Crystal record: In2Ga4AsPSb4 (P3m1)

In2Ga4AsPSb4 was built from InGa2AsSb2 (P3m1; itself made from GaSb by substitution) by making a 1 + 1 superlattice of As and P (0001) planes (on the ordered crystal's own axes).

The geometry is from PBEsol (VASP, 450 eV cutoff) under symmetry constraints. Single-point runs followed with the hybrid HSE06 (VASP) and r2SCAN (GPAW). Values from the machine-learned potential PET-MAD-S 1.6 follow a separate relaxation.

Computing times, on virtual CPUs of a shared server
Method | k-points | One run
PBEsol (VASP) | 7×7×1 | not given
r2SCAN (GPAW) | 7×7×1 | 10 min on 6 CPUs
HSE06 (VASP) | 4×4×1 | not given
PET-MAD-S 1.6 | n/a | under 1 s on 1 CPU
One run is the wall time to compute the 12-atom cell from scratch, at fixed geometry with those k-points, plus any analysis of its bands, orbitals and charges, which differs between methods.

The formation energy's elemental references include orthorhombic P.

The crystal is trigonal (P3m1). Its primitive cell in extended XYZ format, in Å:
12
Lattice="4.2947 0 0 -2.1473 3.7193 0 0 0 21.0125" pbc="T T T"
Ga 0 0 0.154
Ga 0 0 10.557
Ga 2.147 1.24 7.018
Ga 2.147 1.24 17.623
P 0 0 2.51
As 0 0 13.007
In 0 2.48 3.291
In 0 2.48 13.9
Sb 2.147 1.24 9.66
Sb 2.147 1.24 20.263
Sb 0 2.48 6.118
Sb 0 2.48 16.722

At 0 K, PET-MAD-S 1.6 finds no imaginary vibration in a supercell of 48 atoms.

Property | Method and value
Band gap (eV) | PBEsol gives 0.00, HSE06 gives 0.63, r2SCAN gives 0.27
Formation energy (eV/atom) | PBEsol gives −0.147, PET-MAD-S 1.6 gives −0.286
Volume per atom (Å³) | PBEsol gives 27.97, PET-MAD-S 1.6 gives 28.24
Bulk modulus (GPa) | PET-MAD-S 1.6 gives 52

It has no band gap in PBEsol.